Crystal record: LiRhSi2 (P21/m)

LiRhSi2 was built from MgRhSi2 (P21/m) by replacing Mg by Li.

Method
Our DFT code relaxed the cell in PBEsol, with our DFT code's soft PAW datasets, plane waves to 420 eV, Gaussian smearing of 0.1 eV. A copy was also relaxed with the hybrid HSE06 (our DFT code) and the hybrid HSEsol (our DFT code).

Computing times, on virtual CPUs of a shared AMD EPYC server
Method | k-points | One run
PBEsol (our DFT code) | 10×11×4 | 50 s on 1 CPU
r2SCAN (VASP) | 10×11×4 | not given
HSEsol (our DFT code) | 8×9×3 | 63 s on 2 CPUs
HSE06 (our DFT code) | 8×9×3 | 66 s on 2 CPUs
PBEsol+DMFT (w2dynamics) | 12×8×4 | not given
One run is the wall time to compute the 8-atom cell from scratch, at fixed geometry with those k-points, plus any analysis of its bands, orbitals and charges, which differs between methods. DMFT's k-points and times are for primitive cells, which can have fewer atoms, and one run covers its bands and all the iterations of its loop.

The cell's proportions changed by 41% as it relaxed. A machine-learned potential finds that this structure, once disturbed, distorts and gains at least 27 meV per atom. PBEsol: This metal's shear constants change too much with the k-mesh or smearing to give. HSE06 tends to make a metal's bands too wide and its moments too large, so a GGA is often nearer to measurement. HSEsol tends to make a metal's bands too wide and its moments too large, so a GGA is often nearer to measurement. HSEsol is HSE06's screened hybrid on PBEsol in place of PBE. The density of states is a broadened average over interpolated bands, and can be 20% or more from the value at the Fermi level itself.

Structure
data_LiRhSi2
_symmetry_space_group_name_H-M 'P21/m'
_symmetry_Int_Tables_number 11
_cell_length_a 2.985
_cell_length_b 4.067
_cell_length_c 9.328
_cell_angle_alpha 90
_cell_angle_beta 98.43
_cell_angle_gamma 90
loop_
_atom_site_label
_atom_site_fract_x
_atom_site_fract_y
_atom_site_fract_z
Li1 0.1088 0.75 0.2017
Si1 0.5419 0.25 0.0715
Si2 0.2652 0.25 0.5336
Rh1 0.673 0.25 0.3314

Properties
Formation energy (eV/atom): PBEsol gives −0.497, HSE06 gives −0.541
Volume per atom (Å³): PBEsol gives 14.00, HSE06 gives 14.11, HSEsol gives 13.81
Bulk modulus (GPa): PBEsol gives 101
Density of states at E_F (states/eV per atom): PBEsol gives 0.28, HSE06 gives 0.19, HSEsol gives 0.19
Highest phonon at Γ (cm⁻¹): PBEsol gives 433

It has no band gap in PBEsol, and the states at the Fermi level are mainly Si p and Rh d. It has none in HSEsol or HSE06 either. Dynamical mean-field theory (PBEsol+DMFT in w2dynamics; U = 4.5 eV and J = 0.67 eV on Rh d) describes the paramagnet at 600 K. Such results depend on U and J. The paramagnet is a Fermi liquid. It has a mass enhancement of 1.0 and no large unscreened d moment.

Stability
The machine-learned potential PET-OMat-S relaxes the crystal into a higher symmetry, or very nearly so.